Relaxed structures: BeSe

Biaxial strain was applied to BeSe in the (11-20) plane. Positive strain is tensile. The atoms and the rest of the lattice relaxed, so that the only stress is the imposed one.

BeSe (P63mc), relaxed in WC (GPAW):
{"group": "P6_3mc", "cell": {"a": 3.625, "c": 5.98}, "sites": [["Be", "2b", "1/3", "2/3", 0.0001], ["Se", "2b", "1/3", "2/3", 0.3738]]}

BeSe (P63mc), relaxed in mBEEF (VASP):
{"group": "P6_3mc", "cell": {"a": 3.631, "c": 5.987}, "sites": [["Be", "2b", "1/3", "2/3", 0], ["Se", "2b", "1/3", "2/3", 0.3739]]}

BeSe (P63mc), -1.5% biaxial strain in the (11-20) plane, relaxed in r2SCAN (VASP):
{"group": "Cmc2_1", "cell": {"a": 3.672, "b": 6.215, "c": 5.92}, "sites": [["Be", "4a", 0, 0.3336, 0.0005], ["Se", "4a", 0, 0.3309, 0.6256]]}

BeSe (P63mc), -1.5% biaxial strain in the (11-20) plane, relaxed in PBEsol (Quantum ESPRESSO):
{"group": "Cmc2_1", "cell": {"a": 3.642, "b": 6.161, "c": 5.869}, "sites": [["Be", "4a", 0, 0.3335, 0.0006], ["Se", "4a", 0, 0.3306, 0.6255]]}

BeSe (P63mc), -1.5% biaxial strain in the (11-20) plane, relaxed in WC (GPAW):
{"group": "Cmc2_1", "cell": {"a": 3.656, "b": 6.184, "c": 5.891}, "sites": [["Be", "4a", 0, 0.3335, 0.0006], ["Se", "4a", 0, 0.3307, 0.6255]]}

BeSe (P63mc), -1.5% biaxial strain in the (11-20) plane, relaxed in mBEEF (VASP):
{"group": "Cmc2_1", "cell": {"a": 3.657, "b": 6.195, "c": 5.897}, "sites": [["Be", "4a", 0, 0.3336, 0.0005], ["Se", "4a", 0, 0.3311, 0.6256]]}

BeSe (P63mc), +1.5% biaxial strain in the (11-20) plane, relaxed in r2SCAN (VASP):
{"group": "Cmc2_1", "cell": {"a": 3.619, "b": 6.404, "c": 6.1}, "sites": [["Be", "4a", 0, 0.333, 0.4996], ["Se", "4a", 0, 0.3353, 0.1265]]}

BeSe (P63mc), +1.5% biaxial strain in the (11-20) plane, relaxed in PBEsol (Quantum ESPRESSO):
{"group": "Cmc2_1", "cell": {"a": 3.586, "b": 6.349, "c": 6.048}, "sites": [["Be", "4a", 0, 0.3332, 0.4994], ["Se", "4a", 0, 0.3354, 0.1267]]}

BeSe (P63mc), +1.5% biaxial strain in the (11-20) plane, relaxed in WC (GPAW):
{"group": "Cmc2_1", "cell": {"a": 3.599, "b": 6.373, "c": 6.07}, "sites": [["Be", "4a", 0, 0.3332, 0.4994], ["Se", "4a", 0, 0.3354, 0.1267]]}

BeSe (P63mc), +3% biaxial strain in the (11-20) plane, relaxed in r2SCAN (VASP):
{"group": "Cmc2_1", "cell": {"a": 3.598, "b": 6.499, "c": 6.191}, "sites": [["Be", "4a", 0, 0.3327, 0.4994], ["Se", "4a", 0, 0.3368, 0.1267]]}

BeSe (P63mc), +3% biaxial strain in the (11-20) plane, relaxed in PBEsol (Quantum ESPRESSO):
{"group": "Cmc2_1", "cell": {"a": 3.565, "b": 6.443, "c": 6.137}, "sites": [["Be", "4a", 0, 0.3331, 0.4991], ["Se", "4a", 0, 0.3369, 0.127]]}

BeSe (P63mc), +3% biaxial strain in the (11-20) plane, relaxed in WC (GPAW):
{"group": "Cmc2_1", "cell": {"a": 3.577, "b": 6.467, "c": 6.16}, "sites": [["Be", "4a", 0, 0.3331, 0.4991], ["Se", "4a", 0, 0.337, 0.127]]}

BeSe (P63mc), +3% biaxial strain in the (11-20) plane, relaxed in mBEEF (VASP):
{"group": "Cmc2_1", "cell": {"a": 3.59, "b": 6.478, "c": 6.166}, "sites": [["Be", "4a", 0, 0.3327, 0.4996], ["Se", "4a", 0, 0.3365, 0.1265]]}

BeSe (P63mc), +3% biaxial strain in the (11-20) plane, other dimensions held, relaxed in r2SCAN (VASP):
{"group": "Cmc2_1", "cell": {"a": 3.643, "b": 6.499, "c": 6.191}, "sites": [["Be", "4a", 0, 0.3328, 0.4997], ["Se", "4a", 0, 0.3358, 0.1264]]}

BeSe (P63mc), +3% biaxial strain in the (11-20) plane, other dimensions held, relaxed in PBEsol (Quantum ESPRESSO):
{"group": "Cmc2_1", "cell": {"a": 3.611, "b": 6.443, "c": 6.137}, "sites": [["Be", "4a", 0, 0.333, 0.4995], ["Se", "4a", 0, 0.3359, 0.1266]]}

BeSe (P63mc), +3% biaxial strain in the (11-20) plane, other dimensions held, relaxed in WC (GPAW):
{"group": "Cmc2_1", "cell": {"a": 3.625, "b": 6.467, "c": 6.16}, "sites": [["Be", "4a", 0, 0.333, 0.4995], ["Se", "4a", 0, 0.3359, 0.1266]]}

BeSe (P63mc), +3% biaxial strain in the (11-20) plane, other dimensions held, relaxed in mBEEF (VASP):
{"group": "Cmc2_1", "cell": {"a": 3.631, "b": 6.478, "c": 6.166}, "sites": [["Be", "4a", 0, 0.3328, 0.4999], ["Se", "4a", 0, 0.3356, 0.1262]]}
